Computed properties of Mn4OsGa (C2/m)

This crystal was modelled from Mn4FeGa (C2/m) by replacing Fe by Os.

Method
Structure relaxed by PBEsol in the program GPAW. Relaxed separately: the machine-learned potential PET-OMat-S.

Computing times, on virtual CPUs of a shared Intel Xeon server
Method | k-points | One run
PBEsol (GPAW) | 12×12×8 | 14 min on 8 CPUs
PET-OMat-S | n/a | under 1 s on 1 CPU
PBEsol+DMFT (w2dynamics) | 10×10×8 | not given
One run is the wall time to compute the 6-atom cell from scratch, at fixed geometry with those k-points, plus any analysis of its bands, orbitals and charges, which differs between methods. DMFT's k-points and times are for primitive cells, which can have fewer atoms, and one run covers its bands and all the iterations of its loop.

The formation energy's elemental references include antiferromagnetic fcc Mn. The spins were started parallel, and another order may lie lower.

Structure
The crystal is monoclinic (C2/m). Its primitive cell in POSCAR format:
Mn4OsGa
1.0
4.1065 -1.8396 0.011
4.1065 1.8396 0.011
-1.6877 0 4.8133
Mn Os Ga
4 1 1
Direct
0.3259 0.3259 0.156
0.6741 0.6741 0.844
0.3379 0.3379 0.6705
0.6621 0.6621 0.3295
0 0 0
0 0 0.5

Properties
Property | Method and value
Formation energy (eV/atom) | PET-OMat-S gives −0.013
Volume per atom (Å³) | PET-OMat-S gives 13.20
Bulk modulus (GPa) | PET-OMat-S gives 154

r2SCAN in the program VASP has no result, as it relaxes the crystal to another structure. Dynamical mean-field theory (PBEsol+DMFT in w2dynamics; U = 6 eV and J = 0.76 eV on Mn d) describes the paramagnet at 600 K. Such results depend on U and J. The paramagnet is a bad metal, in which d electrons of Mn scatter too strongly to form quasiparticles, so it has no mass enhancement. It has unscreened d moments of up to 2.0 μB.

Stability
At 0 K, PET-OMat-S finds no imaginary vibration in a supercell of 48 atoms.